Relaxed structures: Ni

One point defect at a time was put into pure Ni: Ni vacancy; Ni interstitial. The perfect cell has 27 atoms. Its lattice was held, and the atoms relaxed.

A neutral Ni interstitial in Ni (Fm-3m), 27-atom cell, spin-polarized, relaxed in LDA (VASP):
{"group": "Fm-3m", "cell": {"a": 10.276}, "sites": [["Ni", "4a", 0, 0, 0], ["Ni", "4b", 0, 0, 0.5], ["Ni", "24e", 0, 0, 0.302], ["Ni", "32f", 0.1657, 0.1657, 0.3343], ["Ni", "48h", 0, 0.1682, 0.1682]]}
